Relaxed structures: KSbO2S

Shear strain was applied to KSbO2S between [001] and [110]. The strain is the decrease of the right angle between them, in hundredths of a radian. Indices refer to the conventional cell of the ordered crystal (P4mm). Only the atoms relaxed in the strained cells.

KSbO2S (P4mm), +2.25% shear strain between [001] and [110], relaxed in PBE (VASP):
{"group": "Cm", "cell": {"a": 5.418, "b": 5.418, "c": 6.716, "beta": 91.29}, "sites": [["K", "2a", 0.0008, 0.5, 0.3657], ["O", "4b", 0.25, 0.2509, 0.0634], ["S", "2a", 0.0009, 0, 0.6145], ["Sb", "2a", 0.4982, 0.5, 0.9582]]}

KSbO2S (P4mm), +4.5% shear strain between [001] and [110], relaxed in PBE (VASP):
{"group": "Cm", "cell": {"a": 5.419, "b": 5.418, "c": 6.717, "beta": 92.58}, "sites": [["K", "2a", 0.4985, 0, 0.6343], ["O", "4b", 0.2499, 0.2481, 0.9366], ["S", "2a", 0.4981, 0.5, 0.3854], ["Sb", "2a", 0.0036, 0, 0.0419]]}

KSbO2S (P4mm), +6.75% shear strain between [001] and [110], relaxed in PBE (VASP):
{"group": "Cm", "cell": {"a": 5.421, "b": 5.418, "c": 6.719, "beta": 93.87}, "sites": [["K", "2a", 0.4977, 0, 0.6342], ["O", "4b", 0.25, 0.2472, 0.9367], ["S", "2a", 0.4969, 0.5, 0.3851], ["Sb", "2a", 0.0055, 0, 0.042]]}
